Relaxed structures: SnSi3

In SnSi3, one Sn atom in 6 (site 2 of 2) was replaced by Ga, As or Bi. All runs used one cell of 24 atoms, in which the atoms and the lattice relaxed.

SnSi3 (P-4m2), relaxed in r2SCAN+SOC (our DFT code):
{"group": "P-4m2", "cell": {"a": 4.033, "c": 17.279}, "sites": [["Si", "1c", 0.5, 0.5, 0.5], ["Si", "2e", 0, 0, 0.3489], ["Si", "2f", 0.5, 0.5, 0.1658], ["Si", "2g", 0, 0.5, 0.0916], ["Si", "2g", 0, 0.5, 0.4239], ["Sn", "1a", 0, 0, 0], ["Sn", "2g", 0, 0.5, 0.7426]]}

Ga substituting for Sn (site 2 of 2) in SnSi3 (P-4m2), 1 in 6, relaxed in r2SCAN (our DFT code):
{"group": "I-42m", "cell": {"a": 5.645, "c": 34.614}, "sites": [["Ga", "2a", 0, 0, 0], ["Si", "4d", 0, 0.5, 0.25], ["Si", "4e", 0, 0, 0.1735], ["Si", "4e", 0, 0, 0.3257], ["Si", "8h", 0, 0.5, 0.0807], ["Si", "8i", 0.2376, 0.2376, 0.9564], ["Si", "8i", 0.2492, 0.2492, 0.7883], ["Sn", "2b", 0, 0, 0.5], ["Sn", "8i", 0.2482, 0.2482, 0.6277]]}

Ga substituting for Sn (site 2 of 2) in SnSi3 (P-4m2), 1 in 6, relaxed in PBEsol (our DFT code):
{"group": "I-42m", "cell": {"a": 5.629, "c": 34.513}, "sites": [["Ga", "2a", 0, 0, 0], ["Si", "4d", 0, 0.5, 0.25], ["Si", "4e", 0, 0, 0.1735], ["Si", "4e", 0, 0, 0.3256], ["Si", "8h", 0, 0.5, 0.0807], ["Si", "8i", 0.2372, 0.2372, 0.9564], ["Si", "8i", 0.249, 0.249, 0.7883], ["Sn", "2b", 0, 0, 0.5], ["Sn", "8i", 0.248, 0.248, 0.6277]]}

Ga substituting for Sn (site 2 of 2) in SnSi3 (P-4m2), 1 in 6, relaxed in BEEF-vdW (VASP):
{"group": "I-42m", "cell": {"a": 5.682, "c": 34.938}, "sites": [["Ga", "2a", 0, 0, 0], ["Si", "4d", 0, 0.5, 0.25], ["Si", "4e", 0, 0, 0.1741], ["Si", "4e", 0, 0, 0.3252], ["Si", "8h", 0, 0.5, 0.0808], ["Si", "8i", 0.2378, 0.2378, 0.956], ["Si", "8i", 0.2492, 0.2492, 0.788], ["Sn", "2b", 0, 0, 0.5], ["Sn", "8i", 0.2483, 0.2483, 0.6281]]}

Ga substituting for Sn (site 2 of 2) in SnSi3 (P-4m2), 1 in 6, relaxed in r2SCAN+SOC (our DFT code):
{"group": "I-42m", "cell": {"a": 5.644, "c": 34.611}, "sites": [["Ga", "2a", 0, 0, 0], ["Si", "4d", 0, 0.5, 0.25], ["Si", "4e", 0, 0, 0.1735], ["Si", "4e", 0, 0, 0.3258], ["Si", "8h", 0, 0.5, 0.0807], ["Si", "8i", 0.2376, 0.2376, 0.9564], ["Si", "8i", 0.2492, 0.2492, 0.7883], ["Sn", "2b", 0, 0, 0.5], ["Sn", "8i", 0.2482, 0.2482, 0.6277]]}

Ga substituting for Sn (site 2 of 2) in SnSi3 (P-4m2), 1 in 6, relaxed in HSE06 (our DFT code):
{"group": "I-42m", "cell": {"a": 5.64, "c": 34.598}, "sites": [["Ga", "2a", 0, 0, 0], ["Si", "4d", 0, 0.5, 0.25], ["Si", "4e", 0, 0, 0.1736], ["Si", "4e", 0, 0, 0.3257], ["Si", "8h", 0, 0.5, 0.0809], ["Si", "8i", 0.2383, 0.2383, 0.9561], ["Si", "8i", 0.2493, 0.2493, 0.7883], ["Sn", "2b", 0, 0, 0.5], ["Sn", "8i", 0.2484, 0.2484, 0.6279]]}

As substituting for Sn (site 2 of 2) in SnSi3 (P-4m2), 1 in 6, relaxed in r2SCAN (our DFT code):
{"group": "I-42m", "cell": {"a": 5.668, "c": 34.26}, "sites": [["As", "2a", 0, 0, 0], ["Si", "4d", 0, 0.5, 0.25], ["Si", "4e", 0, 0, 0.1732], ["Si", "4e", 0, 0, 0.3251], ["Si", "8h", 0, 0.5, 0.0811], ["Si", "8i", 0.2416, 0.2416, 0.9558], ["Si", "8i", 0.2483, 0.2483, 0.7883], ["Sn", "2b", 0, 0, 0.5], ["Sn", "8i", 0.2456, 0.2456, 0.6277]]}

As substituting for Sn (site 2 of 2) in SnSi3 (P-4m2), 1 in 6, relaxed in PBEsol (our DFT code):
{"group": "I-42m", "cell": {"a": 5.658, "c": 34.088}, "sites": [["As", "2a", 0, 0, 0], ["Si", "4d", 0, 0.5, 0.25], ["Si", "4e", 0, 0, 0.1732], ["Si", "4e", 0, 0, 0.3246], ["Si", "8h", 0, 0.5, 0.0811], ["Si", "8i", 0.2411, 0.2411, 0.9558], ["Si", "8i", 0.2476, 0.2476, 0.7881], ["Sn", "2b", 0, 0, 0.5], ["Sn", "8i", 0.2447, 0.2447, 0.6278]]}

As substituting for Sn (site 2 of 2) in SnSi3 (P-4m2), 1 in 6, relaxed in BEEF-vdW (VASP):
{"group": "I-42m", "cell": {"a": 5.703, "c": 34.595}, "sites": [["As", "2a", 0, 0, 0], ["Si", "4d", 0, 0.5, 0.25], ["Si", "4e", 0, 0, 0.1739], ["Si", "4e", 0, 0, 0.3246], ["Si", "8h", 0, 0.5, 0.0811], ["Si", "8i", 0.2422, 0.2422, 0.9554], ["Si", "8i", 0.2485, 0.2485, 0.788], ["Sn", "2b", 0, 0, 0.5], ["Sn", "8i", 0.2459, 0.2459, 0.6279]]}

As substituting for Sn (site 2 of 2) in SnSi3 (P-4m2), 1 in 6, relaxed in r2SCAN+SOC (our DFT code):
{"group": "I-42m", "cell": {"a": 5.666, "c": 34.272}, "sites": [["As", "2a", 0, 0, 0], ["Si", "4d", 0, 0.5, 0.25], ["Si", "4e", 0, 0, 0.1732], ["Si", "4e", 0, 0, 0.3252], ["Si", "8h", 0, 0.5, 0.0811], ["Si", "8i", 0.2417, 0.2417, 0.9558], ["Si", "8i", 0.2484, 0.2484, 0.7883], ["Sn", "2b", 0, 0, 0.5], ["Sn", "8i", 0.2457, 0.2457, 0.6276]]}

As substituting for Sn (site 2 of 2) in SnSi3 (P-4m2), 1 in 6, relaxed in HSE06 (our DFT code):
{"group": "I-42m", "cell": {"a": 5.66, "c": 34.206}, "sites": [["As", "2a", 0, 0, 0], ["Si", "4d", 0, 0.5, 0.25], ["Si", "4e", 0, 0, 0.173], ["Si", "4e", 0, 0, 0.3253], ["Si", "8h", 0, 0.5, 0.081], ["Si", "8i", 0.2415, 0.2415, 0.956], ["Si", "8i", 0.2483, 0.2483, 0.7883], ["Sn", "2b", 0, 0, 0.5], ["Sn", "8i", 0.2455, 0.2455, 0.6275]]}

Bi substituting for Sn (site 2 of 2) in SnSi3 (P-4m2), 1 in 6, relaxed in r2SCAN (our DFT code):
{"group": "I-42m", "cell": {"a": 5.715, "c": 34.718}, "sites": [["Bi", "2a", 0, 0, 0], ["Si", "4d", 0, 0.5, 0.25], ["Si", "4e", 0, 0, 0.176], ["Si", "4e", 0, 0, 0.3246], ["Si", "8h", 0, 0.5, 0.0846], ["Si", "8i", 0.24, 0.24, 0.4514], ["Si", "8i", 0.2493, 0.2493, 0.2874], ["Sn", "2b", 0, 0, 0.5], ["Sn", "8i", 0.249, 0.249, 0.1303]]}

Bi substituting for Sn (site 2 of 2) in SnSi3 (P-4m2), 1 in 6, relaxed in PBEsol (our DFT code):
{"group": "I-42m", "cell": {"a": 5.699, "c": 34.599}, "sites": [["Bi", "2a", 0, 0, 0], ["Si", "4d", 0, 0.5, 0.25], ["Si", "4e", 0, 0, 0.1762], ["Si", "4e", 0, 0, 0.3244], ["Si", "8h", 0, 0.5, 0.0847], ["Si", "8i", 0.2399, 0.2399, 0.4514], ["Si", "8i", 0.2492, 0.2492, 0.2873], ["Sn", "2b", 0, 0, 0.5], ["Sn", "8i", 0.249, 0.249, 0.1304]]}

Bi substituting for Sn (site 2 of 2) in SnSi3 (P-4m2), 1 in 6, relaxed in BEEF-vdW (VASP):
{"group": "I-42m", "cell": {"a": 5.751, "c": 35.064}, "sites": [["Bi", "2a", 0, 0, 0], ["Si", "4d", 0, 0.5, 0.25], ["Si", "4e", 0, 0, 0.1766], ["Si", "4e", 0, 0, 0.3241], ["Si", "8h", 0, 0.5, 0.0847], ["Si", "8i", 0.2397, 0.2397, 0.451], ["Si", "8i", 0.2492, 0.2492, 0.2871], ["Sn", "2b", 0, 0, 0.5], ["Sn", "8i", 0.2488, 0.2488, 0.1306]]}

Bi substituting for Sn (site 2 of 2) in SnSi3 (P-4m2), 1 in 6, relaxed in r2SCAN+SOC (our DFT code):
{"group": "I-42m", "cell": {"a": 5.711, "c": 34.738}, "sites": [["Bi", "2a", 0, 0, 0], ["Si", "4d", 0, 0.5, 0.25], ["Si", "4e", 0, 0, 0.176], ["Si", "4e", 0, 0, 0.3246], ["Si", "8h", 0, 0.5, 0.0846], ["Si", "8i", 0.2398, 0.2398, 0.4514], ["Si", "8i", 0.2492, 0.2492, 0.2874], ["Sn", "2b", 0, 0, 0.5], ["Sn", "8i", 0.2489, 0.2489, 0.1303]]}

Bi substituting for Sn (site 2 of 2) in SnSi3 (P-4m2), 1 in 6, relaxed in HSE06 (our DFT code):
{"group": "I-42m", "cell": {"a": 5.707, "c": 34.61}, "sites": [["Bi", "2a", 0, 0, 0], ["Si", "4d", 0, 0.5, 0.25], ["Si", "4e", 0, 0, 0.1759], ["Si", "4e", 0, 0, 0.3245], ["Si", "8h", 0, 0.5, 0.0846], ["Si", "8i", 0.2405, 0.2405, 0.4516], ["Si", "8i", 0.2495, 0.2495, 0.2873], ["Sn", "2b", 0, 0, 0.5], ["Sn", "8i", 0.2494, 0.2494, 0.1303]]}
